Relaxed structures: CaTlSCl

In CaTlSCl, a fraction x of the Cl atoms was replaced by Br. Every composition used one cell of 16 atoms with 4 of these sites, and the atoms and the lattice relaxed.

CaTlSCl (R3m), relaxed in r2SCAN+rVV10 (VASP):
{"group": "R3m", "cell": {"a": 4.047, "c": 23.293}, "sites": [["Ca", "3a", 0, 0, 0.1921], ["Cl", "3a", 0, 0, 0.7925], ["S", "3a", 0, 0, 0.5904], ["Tl", "3a", 0, 0, 0.0036]]}

Ca4Tl4S4BrCl3 (R3m), relaxed in rev-vdW-DF2 (VASP):
{"group": "R3m", "cell": {"a": 8.143, "c": 23.504}, "sites": [["Br", "3a", 0, 0, 0.7861], ["Ca", "3a", 0, 0, 0.192], ["Ca", "9b", 0.0046, 0.5023, 0.194], ["Cl", "9b", 0.1677, 0.3353, 0.1274], ["S", "3a", 0, 0, 0.5925], ["S", "9b", 0.0007, 0.5004, 0.5891], ["Tl", "3a", 0, 0, 0.0022], ["Tl", "9b", 0.007, 0.5035, 0.0034]]}

Ca2Tl2S2BrCl (Pm), relaxed in r2SCAN+rVV10 (VASP):
{"group": "Pm", "cell": {"a": 7.063, "b": 4.077, "c": 8.218, "beta": 106.49}, "sites": [["Br", "1b", 0.2862, 0.5, 0.361], ["Ca", "1a", 0.1911, 0, 0.5855], ["Ca", "1b", 0.6981, 0.5, 0.5801], ["Cl", "1a", 0.7978, 0, 0.3854], ["S", "1a", 0.5877, 0, 0.7666], ["S", "1b", 0.0927, 0.5, 0.7766], ["Tl", "1a", 0.9956, 0, 0.0101], ["Tl", "1b", 0.508, 0.5, 0.0064]]}

Ca2Tl2S2BrCl (Pm), relaxed in rev-vdW-DF2 (VASP):
{"group": "Pm", "cell": {"a": 7.081, "b": 4.087, "c": 8.221, "beta": 106.53}, "sites": [["Br", "1b", 0.2863, 0.5, 0.3614], ["Ca", "1a", 0.1912, 0, 0.5862], ["Ca", "1b", 0.6985, 0.5, 0.5808], ["Cl", "1a", 0.7979, 0, 0.3858], ["S", "1a", 0.5873, 0, 0.7652], ["S", "1b", 0.0922, 0.5, 0.7751], ["Tl", "1a", 0.996, 0, 0.0104], ["Tl", "1b", 0.5079, 0.5, 0.0067]]}

Ca4Tl4S4Br3Cl (R3m), relaxed in rev-vdW-DF2 (VASP):
{"group": "R3m", "cell": {"a": 8.208, "c": 23.753}, "sites": [["Br", "9b", 0.1673, 0.3347, 0.5452], ["Ca", "3a", 0, 0, 0.8033], ["Ca", "9b", 0.0044, 0.5022, 0.8049], ["Cl", "3a", 0, 0, 0.2035], ["S", "3a", 0, 0, 0.4122], ["S", "9b", 0.001, 0.5005, 0.4091], ["Tl", "3a", 0, 0, 0.9965], ["Tl", "9b", 0.0061, 0.5031, 0.9975]]}

CaTlSBr (R3m), relaxed in r2SCAN+rVV10 (VASP):
{"group": "R3m", "cell": {"a": 4.11, "c": 23.846}, "sites": [["Br", "3a", 0, 0, 0.789], ["Ca", "3a", 0, 0, 0.1962], ["S", "3a", 0, 0, 0.5907], ["Tl", "3a", 0, 0, 0.0026]]}

CaTlSBr (R3m), relaxed in rev-vdW-DF2 (VASP):
{"group": "R3m", "cell": {"a": 4.12, "c": 23.831}, "sites": [["Br", "3a", 0, 0, 0.7891], ["Ca", "3a", 0, 0, 0.1965], ["S", "3a", 0, 0, 0.5903], ["Tl", "3a", 0, 0, 0.0027]]}
